Computed properties of Lu2TaNbO8 (P-1)

This crystal was modelled from LuTaO4 (C2/c) by making a 2 + 2 superlattice of Ta and Nb (001) planes.

How was it computed?
HSE06: hybrid DFT (our DFT code), gave the structure
r2SCAN: meta-GGA DFT (our DFT code), relaxed for itself
SevenNet-l3i5+D3(BJ): machine-learned potential, relaxed for itself

Computing times, on virtual CPUs of a shared AMD EPYC server
Method | k-points | One run
HSE06 (our DFT code) | 4×4×3 | 91 s on 4 CPUs
r2SCAN (our DFT code) | 4×4×3 | 2 min on 1 CPU
MGGAC (VASP) | 4×4×3 | not given
TPSS (VASP) | 4×4×3 | not given
DD-PBE0 (our DFT code) | 2×2×2 | 86 s on 1 CPU
SevenNet-l3i5+D3(BJ) | n/a | under 1 s on 1 CPU
One run is the wall time to compute the 24-atom cell from scratch, at fixed geometry with those k-points, plus any analysis of its bands, orbitals and charges, which differs between methods. One run of DD-PBE0 (our DFT code) leaves out the run for its permittivity.

Where are the atoms?
data_Lu2TaNbO8
_symmetry_space_group_name_H-M 'P-1'
_symmetry_Int_Tables_number 2
_cell_length_a 6.441
_cell_length_b 6.443
_cell_length_c 7.579
_cell_angle_alpha 91.3
_cell_angle_beta 91.3
_cell_angle_gamma 114.84
loop_
_atom_site_label
_atom_site_fract_x
_atom_site_fract_y
_atom_site_fract_z
O1 0.2111 0.6292 0.079
O2 0.709 0.1311 0.5809
O3 0.6208 0.0389 0.1696
O4 0.1189 0.541 0.6704
O5 0.075 0.1414 0.8576
O6 0.4176 0.3564 0.6441
O7 0.3923 0.3265 0.1063
O8 0.1072 0.1692 0.3929
Lu1 0.9957 0.2545 0.1256
Lu2 0.5066 0.2436 0.3756
Nb1 0.5203 0.7294 0.1243
Ta1 0.0219 0.2287 0.6256

What does the calculation predict?
Method | Band gap (eV) | Formation energy (eV/atom) | Volume per atom (Å³) | Bulk modulus (GPa)
HSE06 | 5.36 | −3.308 | 11.88 | n/a
r2SCAN | 4.12 | −3.478 | 11.84 | n/a
SevenNet-l3i5+D3(BJ) | n/a | −3.255 | 11.81 | 161

In HSE06 the gap is nearly direct in this ordered cell.

What is known of its stability?
At 0 K, PBEsol in our DFT code finds no imaginary vibration at the zone centre.